Relaxed structures: Cd2Hg2Se3Te

One point defect at a time was put into Cd2Hg2Se3Te: Se vacancy (site 1 of 3); Se vacancy (site 3 of 3). The perfect cell has 32 atoms. Its lattice was held, and the atoms relaxed.

A neutral Se vacancy (site 1 of 3) in Cd2Hg2Se3Te (P1), 32-atom cell, relaxed in r2SCAN:
31
Lattice="7.334 -6.6498 -0.0083 5.9924 2.2166 7.5331 -1.3416 -8.8664 7.5414" pbc="T T T"
Cd 3.407 -1.679 1.515
Te 0.685 -2.204 1.566
Hg 4.635 -4.635 3.647
Hg 6.946 -8.868 4.377
Se 7.308 -6.424 5.008
Se 7.311 -2.472 4.953
Se 0.087 -4.62 5.179
Cd 2.711 -8.831 5.583
Cd 9.911 -6.647 5.57
Cd 2.58 -4.433 6.029
Se 3.428 -11.08 6.917
Se 10.71 -4.44 6.947
Se 3.411 -2.145 7.012
Se 3.361 -6.692 7.117
Hg 6.222 -1.921 7.209
Hg 6.137 -6.486 7.377
Hg 6.069 -15.365 7.593
Hg 6.185 -11.22 7.557
Te 6.782 -8.787 8.884
Te 6.761 -4.259 8.963
Cd 9.478 -4.868 9.22
Te 6.466 -13.282 9.338
Cd 9.579 -8.838 9.441
Cd 1.981 -6.643 9.465
Se 9.981 -11.084 10.862
Se 2.765 -8.812 10.881
Se 10.215 -6.692 10.92
Hg 5.243 -4.766 11.245
Hg 5.503 -9.003 11.377
Se 6.045 -6.74 12.791
Cd 8.526 -11.076 13.183

A neutral Se vacancy (site 1 of 3) in Cd2Hg2Se3Te (P1), 32-atom cell, relaxed in PBEsol:
31
Lattice="7.2666 -6.5891 -0.0053 5.9401 2.196 7.4788 -1.3256 -8.7848 7.4839" pbc="T T T"
Te 0.709 -2.236 1.462
Cd 3.396 -1.634 1.51
Hg 4.826 -4.682 3.755
Hg 6.83 -8.743 4.082
Se 7.228 -2.452 4.891
Se 7.235 -6.357 4.985
Se 7.378 -11.075 5.161
Cd 9.815 -6.575 5.547
Cd 2.681 -8.753 5.566
Cd 2.664 -4.423 5.83
Se 3.411 -10.985 6.863
Se 10.626 -4.384 6.901
Se 3.356 -2.142 6.949
Se 3.314 -6.634 7.08
Hg 6.078 -2.102 7.168
Hg 6.046 -6.507 7.317
Hg 6.025 -15.232 7.542
Hg 6.12 -11.128 7.512
Te 6.697 -8.733 8.858
Te 6.689 -4.286 8.908
Cd 9.409 -4.763 9.167
Te 6.37 -13.173 9.318
Cd 9.463 -8.778 9.361
Cd 1.947 -6.549 9.415
Se 9.908 -10.966 10.803
Se 2.735 -8.703 10.814
Se 10.094 -6.633 10.83
Hg 5.24 -4.523 11.279
Hg 5.429 -8.876 11.352
Se 5.989 -6.627 12.694
Cd 8.433 -10.974 13.079

A neutral Se vacancy (site 3 of 3) in Cd2Hg2Se3Te (P1), 32-atom cell, relaxed in r2SCAN:
31
Lattice="7.334 -6.6498 -0.0083 5.9924 2.2166 7.5331 -1.3416 -8.8664 7.5414" pbc="T T T"
Hg 7.118 -6.595 0.24
Te 0.597 -2.197 1.764
Cd 3.477 -2.132 1.877
Se 4.037 -4.39 3.269
Hg 6.747 -4.428 3.728
Hg 6.688 -9.563 4.287
Se 7.288 -6.682 5.042
Se 7.28 -2.21 5.204
Cd 2.606 -8.871 5.613
Cd 9.882 -6.579 5.564
Cd 3.267 -4.407 5.765
Hg 6.167 -10.903 6.589
Se 3.303 -11.036 7.031
Se 3.355 -6.668 7.033
Se 3.239 -2.124 7.038
Se 10.524 -4.431 7.062
Hg 6.174 -6.592 7.444
Hg 5.911 -1.971 7.478
Te 6.615 -12.978 8.695
Te 6.641 -8.965 8.845
Te 6.616 -4.32 9.036
Cd 2.025 -6.614 9.366
Cd 9.383 -8.794 9.48
Cd 9.433 -4.482 9.519
Se 2.637 -8.78 10.84
Se 9.864 -11.071 10.888
Se 10.02 -6.656 10.902
Hg 5.058 -5.036 11.219
Hg 5.33 -8.869 11.306
Se 5.916 -6.775 12.926
Cd 8.568 -11.025 13.292

A neutral Se vacancy (site 3 of 3) in Cd2Hg2Se3Te (P1), 32-atom cell, relaxed in PBEsol:
31
Lattice="7.2666 -6.5891 -0.0053 5.9401 2.196 7.4788 -1.3256 -8.7848 7.4839" pbc="T T T"
Hg 7.095 -6.53 0.213
Te 0.59 -2.174 1.745
Cd 3.429 -2.115 1.86
Se 3.996 -4.352 3.245
Hg 6.671 -4.381 3.701
Hg 6.613 -9.379 4.267
Se 7.225 -6.624 5.013
Se 7.219 -2.194 5.171
Cd 9.801 -6.521 5.536
Cd 2.587 -8.801 5.575
Cd 3.222 -4.364 5.724
Hg 6.119 -10.788 6.531
Se 3.297 -10.937 6.986
Se 3.32 -6.613 6.988
Se 10.453 -4.39 7.011
Se 3.223 -2.101 6.996
Hg 6.07 -6.571 7.388
Hg 5.869 -1.992 7.445
Te 6.55 -12.836 8.632
Te 6.579 -8.914 8.786
Te 6.578 -4.31 8.951
Cd 1.994 -6.551 9.308
Cd 9.295 -8.716 9.409
Cd 9.363 -4.442 9.44
Se 9.775 -10.966 10.812
Se 2.615 -8.703 10.759
Se 9.941 -6.597 10.826
Hg 5.021 -4.966 11.125
Hg 5.272 -8.795 11.234
Se 5.874 -6.708 12.818
Cd 8.499 -10.926 13.198
